Relaxed structures: Sc2Pt3Si2

The outermost plane of Sc on both faces of a (010) film of Sc2Pt3Si2 was replaced by Y, La or Hf. The film has 21 atoms in its cell. They relaxed, at the in-plane lattice that an earlier step gave it.

A (010) film of Sc2Pt3Si2, about 13 Å thick, relaxed in PBEsol:
21
Lattice="4.0269 0 0 0 6.3289 0 0 0 24.5953" pbc="T T F"
Si 2.013 2.813 6.571
Sc 0 0.648 6.696
Pt 2.013 5.166 7.404
Pt 0 3.145 7.979
Pt 2.013 1.244 8.752
Si 2.013 3.602 9.276
Sc 0 5.628 9.457
Sc 0 2.482 10.819
Si 2.013 0.486 10.995
Pt 2.013 4.37 11.552
Pt 0 0 12.298
Pt 2.013 1.959 13.044
Si 2.013 5.843 13.6
Sc 0 3.847 13.776
Sc 0 0.7 15.139
Si 2.013 2.727 15.319
Pt 2.013 5.085 15.843
Pt 0 3.184 16.616
Pt 2.013 1.162 17.191
Sc 0 5.681 17.899
Si 2.013 3.516 18.024

A (010) film of Sc2Pt3Si2, about 13 Å thick, with Y for the outermost Sc, relaxed in PBEsol:
21
Lattice="4.0269 0 0 0 6.3289 0 0 0 24.4533" pbc="T T F"
Y 0 0.623 6.39
Si 2.013 2.852 6.489
Pt 2.013 5.149 7.337
Pt 0 3.159 7.915
Pt 2.013 1.242 8.68
Si 2.013 3.59 9.22
Sc 0 5.645 9.363
Sc 0 2.482 10.752
Si 2.013 0.477 10.917
Pt 2.013 4.37 11.489
Pt 0 0 12.227
Pt 2.013 1.959 12.964
Si 2.013 5.852 13.536
Sc 0 3.847 13.701
Sc 0 0.684 15.09
Si 2.013 2.739 15.233
Pt 2.013 5.087 15.773
Pt 0 3.17 16.538
Pt 2.013 1.18 17.116
Si 2.013 3.477 17.964
Y 0 5.706 18.063

A (010) film of Sc2Pt3Si2, about 13 Å thick, with La for the outermost Sc, relaxed in PBEsol:
21
Lattice="4.0269 0 0 0 6.3289 0 0 0 24.4533" pbc="T T F"
La 0 0.53 6.147
Si 2.013 2.838 6.511
Pt 2.013 5.149 7.353
Pt 0 3.154 7.914
Pt 2.013 1.238 8.677
Si 2.013 3.576 9.233
Sc 0 5.654 9.355
Sc 0 2.477 10.756
Si 2.013 0.475 10.916
Pt 2.013 4.371 11.492
Pt 0 0 12.227
Pt 2.013 1.958 12.962
Si 2.013 5.854 13.537
Sc 0 3.852 13.697
Sc 0 0.675 15.098
Si 2.013 2.753 15.22
Pt 2.013 5.091 15.776
Pt 0 3.175 16.539
Pt 2.013 1.18 17.1
Si 2.013 3.491 17.942
La 0 5.799 18.306

A (010) film of Sc2Pt3Si2, about 13 Å thick, with Hf for the outermost Sc, relaxed in PBEsol:
21
Lattice="4.0269 0 0 0 6.3289 0 0 0 24.4533" pbc="T T F"
Si 2.013 2.782 6.401
Hf 0 0.61 6.664
Pt 2.013 5.149 7.247
Pt 0 3.105 7.924
Pt 2.013 1.216 8.639
Si 2.013 3.604 9.174
Sc 0 5.577 9.451
Sc 0 2.472 10.748
Si 2.013 0.494 10.922
Pt 2.013 4.367 11.464
Pt 0 0 12.227
Pt 2.013 1.962 12.989
Si 2.013 5.835 13.532
Sc 0 3.857 13.706
Sc 0 0.752 15.003
Si 2.013 2.725 15.279
Pt 2.013 5.113 15.815
Pt 0 3.224 16.529
Pt 2.013 1.179 17.206
Hf 0 5.719 17.789
Si 2.013 3.547 18.052
